Relaxed structures: TaNbMoAl9

One point defect at a time was put into TaNbMoAl9: Al vacancy (next to 8 Al, 2 Mo and 2 Ta); H interstitial. The perfect cell has 36 atoms. Its lattice was held, and the atoms relaxed.

A neutral Al vacancy (next to 8 Al, 2 Mo and 2 Ta) in TaNbMoAl9 (Fmm2), 36-atom cell, relaxed in r2SCAN:
35
Lattice="0 -8.4547 0 8.1004 4.2273 0 0 4.2273 8.1021" pbc="T T T"
Al 5.4 -4.227 0.023
Ta 5.4 0 0.015
Al 0.041 -4.265 0.059
Al 2.66 0.038 0.059
Al 1.35 -2.114 1.356
Al 4.09 -2.119 1.357
Al 6.916 -2.109 1.361
Al 3.884 2.109 1.361
Al 6.711 2.119 1.357
Al 2.651 -4.249 2.658
Mo 2.748 -0.061 2.744
Al 0.05 0.021 2.658
Al 5.4 0 2.703
Mo 8.052 0.061 2.744
Mo 5.4 4.227 2.716
Al 1.35 2.114 3.855
Al 4.045 -2.124 4.042
Al 6.76 -2.112 4.034
Al 4.041 2.112 4.034
Al 6.755 2.124 4.042
Al 1.35 -2.114 4.078
Al 0.002 -4.235 5.383
Nb 2.702 -4.23 5.377
Al 2.698 0.007 5.383
Nb 5.4 0 5.385
Al 5.4 4.227 5.387
Nb 8.099 4.23 5.377
Al 1.35 2.114 6.718
Al 4.038 -2.112 6.769
Al 4.048 2.125 6.76
Al 6.762 2.112 6.769
Al 6.753 6.33 6.76
Al 1.35 -2.114 6.891
Ta 2.731 0.044 8.083
Ta 8.07 8.411 8.083

A neutral Al vacancy (next to 8 Al, 2 Mo and 2 Ta) in TaNbMoAl9 (Fmm2), 36-atom cell, relaxed in PBEsol:
35
Lattice="0 -8.4546 0 8.0835 4.2273 0 0 4.2273 8.0838" pbc="T T T"
Al 5.389 -4.227 0.024
Ta 5.389 0 0.014
Al 0.041 -4.264 0.06
Al 2.653 0.036 0.06
Al 1.347 -2.114 1.354
Al 4.086 -2.119 1.355
Al 6.918 -2.107 1.358
Al 3.86 2.107 1.358
Al 6.692 2.119 1.355
Al 2.644 -4.249 2.652
Mo 2.743 -0.063 2.739
Al 0.051 0.022 2.652
Al 5.389 0 2.698
Mo 8.035 0.063 2.739
Mo 5.389 4.227 2.71
Al 1.347 2.114 3.83
Al 4.037 -2.125 4.033
Al 6.744 -2.112 4.026
Al 4.034 2.112 4.026
Al 6.741 2.125 4.033
Al 1.347 -2.114 4.073
Al 0.002 -4.235 5.37
Nb 2.696 -4.23 5.365
Al 2.692 0.007 5.37
Nb 5.389 0 5.374
Al 5.389 4.227 5.374
Nb 8.082 4.23 5.365
Al 1.347 2.114 6.696
Al 4.039 2.126 6.745
Al 6.739 6.329 6.745
Al 4.031 -2.112 6.751
Al 6.747 2.112 6.751
Al 1.347 -2.114 6.889
Ta 2.725 0.046 8.063
Ta 8.053 8.409 8.063

A neutral H interstitial in TaNbMoAl9 (Fmm2), 36-atom cell, relaxed in r2SCAN:
37
Lattice="0 -8.4547 0 8.1004 4.2273 0 0 4.2273 8.1021" pbc="T T T"
Ta 2.626 -4.188 0.029
Al 5.313 -4.176 0.016
Ta 5.338 0.038 0.011
H 1.319 -1.029 0.065
Al 2.654 0.177 0.077
Al 6.701 -2.102 1.323
Al 6.705 2.147 1.331
Al 1.295 -6.323 1.357
Al 1.324 -2.135 1.444
Al 3.998 -2.065 1.376
Al 4.022 2.149 1.395
Al 0.033 0.019 2.635
Al 2.694 -4.226 2.726
Mo 5.391 -4.202 2.711
Al 5.398 0.027 2.704
Mo 8.089 0.021 2.691
Mo 2.755 0.023 2.799
Al 6.734 -2.106 4.017
Al 1.342 2.12 4.02
Al 6.734 2.15 4.024
Al 1.338 -2.078 4.066
Al 4.035 -2.091 4.058
Al 4.037 2.135 4.069
Al 8.061 0.01 5.343
Nb 2.652 -4.2 5.395
Al 2.677 0.011 5.409
Nb 5.372 0.024 5.385
Nb 8.066 4.245 5.35
Al 5.359 4.254 5.383
Al 1.284 -2.077 6.747
Al 1.292 2.092 6.676
Al 6.678 2.156 6.732
Al 6.692 6.358 6.73
Al 4.005 -2.078 6.761
Al 3.974 2.162 6.775
Ta 7.987 0.034 8.012
Al 8.034 4.269 8.097

A neutral H interstitial in TaNbMoAl9 (Fmm2), 36-atom cell, relaxed in PBEsol:
37
Lattice="0 -8.4546 0 8.0835 4.2273 0 0 4.2273 8.0838" pbc="T T T"
Ta 2.621 -4.188 0.026
Al 5.304 -4.176 0.019
Ta 5.328 0.039 0.007
H 1.315 -1.042 0.06
Al 2.655 0.173 0.076
Al 6.688 -2.099 1.323
Al 6.693 2.149 1.328
Al 1.295 -6.319 1.352
Al 1.323 -2.146 1.448
Al 3.991 -2.064 1.371
Al 4.016 2.152 1.391
Al 0.031 0.018 2.63
Al 2.693 -4.226 2.724
Mo 5.384 -4.201 2.708
Al 5.388 0.028 2.7
Mo 8.075 0.02 2.683
Mo 2.746 0.024 2.791
Al 4.026 -2.091 4.049
Al 6.718 -2.104 4.009
Al 1.337 2.122 4.009
Al 6.719 2.15 4.014
Al 1.333 -2.079 4.062
Al 4.028 2.136 4.062
Al 8.042 0.011 5.327
Nb 8.046 4.246 5.339
Nb 2.643 -4.199 5.39
Al 2.669 0.011 5.394
Nb 5.357 0.025 5.377
Al 5.345 4.255 5.368
Al 1.281 -2.076 6.732
Al 3.996 -2.077 6.744
Al 1.288 2.087 6.655
Al 6.663 2.158 6.714
Al 6.678 6.361 6.714
Al 3.964 2.163 6.76
Ta 7.976 0.037 7.992
Al 8.018 4.269 8.08
